YGa6InN8 (C2/m)

YGa6InN8 was built from YSc6InN8 (C2/m; itself made from YSc3N4 by substitution) by replacing Sc by Ga.

PBE: plane-wave DFT (Quantum ESPRESSO), gave the structure
SevenNet-0: machine-learned potential, relaxed for itself

Computing times, on virtual CPUs of a shared server
Method | k-points | One run
PBE (Quantum ESPRESSO) | 6×6×3 | 5.2 min on 8 CPUs
SevenNet-0 | n/a | under 1 s on 1 CPU
One run is the wall time to compute the 16-atom cell from scratch, at fixed geometry with those k-points, plus any analysis of its bands, orbitals and charges, which differs between methods.

A machine-learned potential finds that this structure, once disturbed, distorts and gains at least 376 meV per atom.

The crystal is monoclinic (C2/m). Its primitive cell in extended XYZ format, in Å:
16
Lattice="-2.2402 -2.2835 -4.2971 -2.2402 2.2835 -4.2971 8.9753 0 -0.0102" pbc="T T T"
N -2.24 0 -4.297
N 4.433 0 -6.302
N 6.665 0 -0.054
N 4.461 0 -2.315
N 2.247 0 -4.302
N 0.034 0 -6.29
N -2.171 0 -8.551
N 0.062 0 -2.302
Ga 6.664 0 -2.167
Ga 4.443 0 -4.324
Ga 2.224 0 -6.437
Ga 2.27 0 -2.168
Ga 0.052 0 -4.28
Ga -2.169 0 -6.437
Y 0 0 0
In 4.488 0 -0.005

Y has 6 N at 2.28 to 2.31 Å; In has 6 N at 2.18 to 2.31 Å; Ga has 6 N at 1.98 to 2.38 Å.

At 0 K, SevenNet-0 finds it unstable, with imaginary vibration at the zone centre (down to 245i cm⁻¹).

Method | Formation energy (eV/atom) | Volume per atom (Å³)
PBE | −0.093 | 11.02
SevenNet-0 | −0.199 | 10.98

It has no band gap in PBE.